Crystal record: LaSc5Al4 (P4/mmm)

The starting structure is a calculated one from the Alexandria database (agm006050692).

r2SCAN: meta-GGA DFT (our DFT code), gave the structure
HSE06: hybrid DFT (our DFT code), at the r2SCAN geometry
PBEsol: plane-wave DFT (our DFT code), relaxed for itself
PET-OMAD-S: machine-learned potential, relaxed for itself

Computing times, on virtual CPUs of a shared AMD EPYC server
Method | k-points | One run
r2SCAN (our DFT code) | 9×9×2 | 61 s on 1 CPU
r2SCAN (VASP) | 9×9×2 | not given
PBEsol (our DFT code) | 9×9×2 | 29 s on 1 CPU
r2SCAN+SOC (our DFT code) | 9×9×2 | 74 s on 2 CPUs
HSE06 (our DFT code) | 9×9×2 | 78 s on 4 CPUs
HISS (our DFT code) | 9×9×2 | 90 s on 4 CPUs
PET-OMAD-S | n/a | under 1 s on 1 CPU
One run is the wall time to compute the 10-atom cell from scratch, at fixed geometry with those k-points, plus any analysis of its bands, orbitals and charges, which differs between methods.

HSE06 tends to make a metal's bands too wide and its moments too large, so a GGA is often nearer to measurement. The density of states is a broadened average over interpolated bands, and can be 20% or more from the value at the Fermi level itself.

The crystal is tetragonal (P4/mmm). Its primitive cell in POSCAR format:
LaSc5Al4
1.0
3.3655 0 0
0 3.3655 0
0 0 18.9658
Al Sc La
4 5 1
Direct
0 0 0.2306
0 0 0.7694
0 0 0.4109
0 0 0.5891
0.5 0.5 0.5
0.5 0.5 0.1408
0.5 0.5 0.8592
0.5 0.5 0.3219
0.5 0.5 0.6781
0 0 0

At 0 K, PBEsol finds no imaginary vibration at the zone centre, though PET-OMAD-S finds it unstable, with imaginary vibration in a supercell of 40 atoms (down to 52i cm⁻¹).

Property | Method and value
Formation energy (eV/atom) | r2SCAN gives −0.389, PBEsol gives −0.368, PET-OMAD-S gives −0.356
Volume per atom (Å³) | r2SCAN gives 21.48, PBEsol gives 20.70, PET-OMAD-S gives 20.79
Bulk modulus (GPa) | PBEsol gives 64, PET-OMAD-S gives 61
Density of states at E_F (states/eV per atom) | r2SCAN gives 0.53, HSE06 gives 0.41, PBEsol gives 0.59
Shear modulus (GPa) | PBEsol gives 41, PET-OMAD-S gives 30
Debye temperature from elasticity (K) | PBEsol gives 394, PET-OMAD-S gives 342

It has no band gap in r2SCAN, and the states at the Fermi level are mainly Sc d. It has none in HSE06 or HISS either.